Mg2CdZnO4 (I4/mmm)

Mg2CdZnO4 was derived from Mg2CdZnO4 (P4mm; itself made from Mg3ZnO4 by substitution) by rearranging the Mg and Cd atoms into a pattern of space group I4mm.

Method
We optimised the atoms and lattice with plane-wave PBE in VASP, keeping the symmetry. We then ran the hybrid PBE0@PBE (GPAW) on the result. For comparison we relaxed it with the machine-learned potential MACE-MPA-0.

Computing times, on virtual CPUs of a shared server
Method | k-points | One run
PBE (VASP) | 5×5×5 | not given
PBE0@PBE (GPAW) | 3×3×3 | 12 min on 6 CPUs
MACE-MPA-0 | n/a | under 1 s on 1 CPU
One run is the wall time to compute the 16-atom cell from scratch, at fixed geometry with those k-points, plus any analysis of its bands, orbitals and charges, which differs between methods.

The PBE0@PBE k-mesh misses a band edge, which was reached by a step of 0.70 eV along the PBE bands.

Structure
The crystal is tetragonal (I4/mmm). Its primitive cell in extended XYZ format, in Å:
16
Lattice="-3.1569 3.1569 0 -3.1569 -3.1569 0 3.1569 0 8.802" pbc="T T T"
O 0 0 2.207
O -3.157 0 2.207
O -1.578 1.578 0
O -1.578 -1.578 0
O 0 0 6.595
O -3.157 0 6.595
O -1.578 -1.578 4.594
O -1.578 1.578 4.208
Mg -1.578 -1.578 6.664
Mg 0 0 4.401
Mg -3.157 0 4.401
Mg -1.578 1.578 2.138
Cd -1.578 1.578 6.541
Cd -1.578 -1.578 2.261
Zn 0 0 8.802
Zn 3.157 0 8.802

Properties
Property | Method and value
Band gap (eV) | PBE gives 0.53, PBE0@PBE gives 2.66
Formation energy (eV/atom) | PBE gives −1.847, MACE-MPA-0 gives −1.975
Volume per atom (Å³) | PBE gives 10.97, MACE-MPA-0 gives 10.94
Bulk modulus (GPa) | MACE-MPA-0 gives 144

In PBE the gap is indirect; the valence edge is mainly O p.

Stability
At 0 K, MACE-MPA-0 finds no imaginary vibration in a supercell of 64 atoms. In PBE another ordering, of space group Imm2, lies 16 meV/atom lower.